Relaxed structures: Li3PSeS3

The Se and S atoms of Li3PSeS3 were arranged in different patterns on the sites that they share. All patterns used one cell of 16 atoms with 8 of these sites, and the atoms and the lattice relaxed.

Li3PSeS3 (Cm), relaxed in PBE (VASP):
{"group": "Cm", "cell": {"a": 8.029, "b": 8.029, "c": 6.466, "beta": 127.46}, "sites": [["Li", "2a", 0.4985, 0, 0.0127], ["Li", "4b", 0.4929, 0.2626, 0.4906], ["P", "2a", 0.0099, 0, 0.0056], ["S", "2a", 0.1076, 0, 0.7753], ["S", "4b", 0.1193, 0.2103, 0.2372], ["Se", "2a", 0.1595, 0.5, 0.7507]]}
